Relaxed structures: Mn3Ir

In Mn3Ir, every Mn atom was replaced by Cr or Re. Each began in the structure of Mn3Ir, and the atoms and the lattice relaxed within its symmetry.

Mn3Ir (Pm-3m), spin-polarized, relaxed in r2SCAN (VASP):
{"group": "Pm-3m", "cell": {"a": 3.921}, "sites": [["Ir", "1a", 0, 0, 0], ["Mn", "3c", 0, 0.5, 0.5]]}

Mn3Ir (Pm-3m), spin-polarized, relaxed in LDA (GPAW) (doubtful):
{"group": "Pm-3m", "cell": {"a": 3.542}, "sites": [["Ir", "1a", 0, 0, 0], ["Mn", "3c", 0, 0.5, 0.5]]}

Mn3Ir (Pm-3m), spin-polarized, relaxed in BEEF-vdW (VASP) (doubtful):
{"group": "Pm-3m", "cell": {"a": 3.631}, "sites": [["Ir", "1a", 0, 0, 0], ["Mn", "3c", 0, 0.5, 0.5]]}

Cr3Ir (Pm-3m), unstable to distortion according to a learned potential, relaxed in r2SCAN (VASP):
{"group": "Pm-3m", "cell": {"a": 3.656}, "sites": [["Cr", "3c", 0, 0.5, 0.5], ["Ir", "1a", 0, 0, 0]]}

Cr3Ir (Pm-3m), unstable to distortion according to a learned potential, relaxed in PBEsol (VASP):
{"group": "Pm-3m", "cell": {"a": 3.643}, "sites": [["Cr", "3c", 0, 0.5, 0.5], ["Ir", "1a", 0, 0, 0]]}

Cr3Ir (Pm-3m), unstable to distortion according to a learned potential, relaxed in LDA (GPAW):
{"group": "Pm-3m", "cell": {"a": 3.616}, "sites": [["Cr", "3c", 0, 0.5, 0.5], ["Ir", "1a", 0, 0, 0]]}

Cr3Ir (Pm-3m), unstable to distortion according to a learned potential, relaxed in BEEF-vdW (VASP):
{"group": "Pm-3m", "cell": {"a": 3.689}, "sites": [["Cr", "3c", 0, 0.5, 0.5], ["Ir", "1a", 0, 0, 0]]}

Re3Ir (Pm-3m), unstable to distortion according to a learned potential, relaxed in r2SCAN (VASP):
{"group": "Pm-3m", "cell": {"a": 3.874}, "sites": [["Ir", "1a", 0, 0, 0], ["Re", "3c", 0, 0.5, 0.5]]}

Re3Ir (Pm-3m), unstable to distortion according to a learned potential, relaxed in PBEsol (VASP):
{"group": "Pm-3m", "cell": {"a": 3.86}, "sites": [["Ir", "1a", 0, 0, 0], ["Re", "3c", 0, 0.5, 0.5]]}

Re3Ir (Pm-3m), unstable to distortion according to a learned potential, relaxed in LDA (GPAW):
{"group": "Pm-3m", "cell": {"a": 3.833}, "sites": [["Ir", "1a", 0, 0, 0], ["Re", "3c", 0, 0.5, 0.5]]}

Re3Ir (Pm-3m), unstable to distortion according to a learned potential, relaxed in BEEF-vdW (VASP):
{"group": "Pm-3m", "cell": {"a": 3.897}, "sites": [["Ir", "1a", 0, 0, 0], ["Re", "3c", 0, 0.5, 0.5]]}

Re3Ir (Pm-3m), held on the lattice of Mn3Ir, relaxed in r2SCAN (VASP):
{"group": "Pm-3m", "cell": {"a": 3.921}, "sites": [["Ir", "1a", 0, 0, 0], ["Re", "3c", 0, 0.5, 0.5]]}

Re3Ir (Pm-3m), held on the lattice of Mn3Ir, relaxed in PBEsol (VASP):
{"group": "Pm-3m", "cell": {"a": 3.571}, "sites": [["Ir", "1a", 0, 0, 0], ["Re", "3c", 0, 0.5, 0.5]]}

Re3Ir (Pm-3m), held on the lattice of Mn3Ir, relaxed in LDA (GPAW):
{"group": "Pm-3m", "cell": {"a": 3.542}, "sites": [["Ir", "1a", 0, 0, 0], ["Re", "3c", 0, 0.5, 0.5]]}

Re3Ir (Pm-3m), held on the lattice of Mn3Ir, relaxed in BEEF-vdW (VASP):
{"group": "Pm-3m", "cell": {"a": 3.631}, "sites": [["Ir", "1a", 0, 0, 0], ["Re", "3c", 0, 0.5, 0.5]]}
